Monoclinic Ti2Nb2CN3 from first principles

The starting structure is that of TiN (Fm-3m), with 1/2 of the Ti replaced by Nb and 1/4 of the N replaced by C in one ordered arrangement.

How was it computed?
The geometry is from r2SCAN (our DFT code, 500 eV cutoff) under symmetry constraints. Single-point runs followed with the hybrid HSE06 (our DFT code). Values from PBEsol (our DFT code) and the machine-learned potential PET-OMat-S follow a separate relaxation.

Computing times, on virtual CPUs of a shared AMD EPYC server
Method | k-points | One run
r2SCAN (our DFT code) | 12×12×7 | 93 s on 1 CPU
r2SCAN (VASP) | 12×12×7 | not given
PBEsol (our DFT code) | 12×12×7 | 51 s on 1 CPU
r2SCAN+SOC (our DFT code) | 12×12×7 | 1.9 min on 2 CPUs
HSE06 (our DFT code) | 11×11×7 | 49 s on 8 CPUs
HSEsol (our DFT code) | 11×11×7 | 47 s on 8 CPUs
PET-OMat-S | n/a | 1 s on 1 CPU
One run is the wall time to compute the 8-atom cell from scratch, at fixed geometry with those k-points, plus any analysis of its bands, orbitals and charges, which differs between methods.

The formation energy's elemental references include diamond-cubic C. HSE06 tends to make a metal's bands too wide and its moments too large, so a GGA is often nearer to measurement. The density of states is a broadened average over interpolated bands, and can be 20% or more from the value at the Fermi level itself.

Where are the atoms?
data_Ti2Nb2CN3
_symmetry_space_group_name_H-M 'C2/m'
_symmetry_Int_Tables_number 12
_cell_length_a 10.178
_cell_length_b 3.07
_cell_length_c 5.367
_cell_angle_alpha 90
_cell_angle_beta 99.91
_cell_angle_gamma 90
loop_
_atom_site_label
_atom_site_fract_x
_atom_site_fract_y
_atom_site_fract_z
C1 0 0 0
N1 0.7525 0 0.245
N2 0 0.5 0.5
Ti1 0.3777 0 0.1184
Nb1 0.1183 0 0.3561

What does the calculation predict?
Property | r2SCAN | HSE06 | PBEsol | PET-OMat-S
Formation energy (eV/atom) | −1.400 | n/a | −1.379 | −1.205
Volume per atom (Å³) | 10.33 | n/a | 10.09 | 10.53
Bulk modulus (GPa) | n/a | n/a | 296 | 262
Density of states at E_F (states/eV per atom) | 0.32 | 0.25 | 0.36 | n/a
Shear modulus (GPa) | n/a | n/a | 180 | 139
Debye temperature from elasticity (K) | n/a | n/a | 781 | 693
Highest phonon at Γ (cm⁻¹) | n/a | n/a | 732 | 743

It has no band gap in r2SCAN, and the states at the Fermi level are mainly Nb d and Ti d. It has none in HSE06 or HSEsol either.

What is known of its stability?
At 0 K, PBEsol finds no imaginary vibration at the zone centre.